Crystal record: La3Ge2N3O4 (Immm)

La3Ge2N3O4 was built from La3Ti2N3O4 (Immm) by replacing Ti by Ge.

Method
VASP relaxed the cell in PBE, with PBE PAW potentials (N, O, Ge_d, La), a 520 eV cutoff, Gaussian smearing of 0.1 eV. A copy was also relaxed with the machine-learned potential PET-OMAD-S.

Computing times, on virtual CPUs of a shared server
Method | k-points | One run
PBE (VASP) | 8×8×8 | 3.4 min on 8 CPUs
PET-OMAD-S | n/a | 1 s on 1 CPU
One run is the wall time to compute the 12-atom cell from scratch, at fixed geometry with those k-points, plus any analysis of its bands, orbitals and charges, which differs between methods.

A machine-learned potential finds that this structure, once disturbed, distorts and gains at least 6 meV per atom.

Structure
The crystal is orthorhombic, Immm (No. 71), with a = 3.795 Å, b = 3.881 Å, c = 21.167 Å. Its sites are N 2a (0, 0, 0), 4j (1/2, 0, 0.1019); O 4j (0, 1/2, 0.0990), 4i (0, 0, 0.2043); Ge 4i (0, 0, 0.0892); La 2c (0, 0, 1/2), 4i (0, 0, 0.3179).

Properties
Property | PBE | PET-OMAD-S
Band gap (eV) | 0.30 | n/a
Formation energy (eV/atom) | −1.772 | n/a
Volume per atom (Å³) | 12.99 | 12.59
Bulk modulus (GPa) | n/a | 212
Harmonic-mean electron mass (m_e) | 0.271 | n/a
Harmonic-mean hole mass (m_e) | 1.31 | n/a

In PBE the gap is indirect; the valence edge is mainly N p.

Stability
At 0 K, PET-OMAD-S finds it unstable, with imaginary vibration in a supercell of 48 atoms (down to 62i cm⁻¹).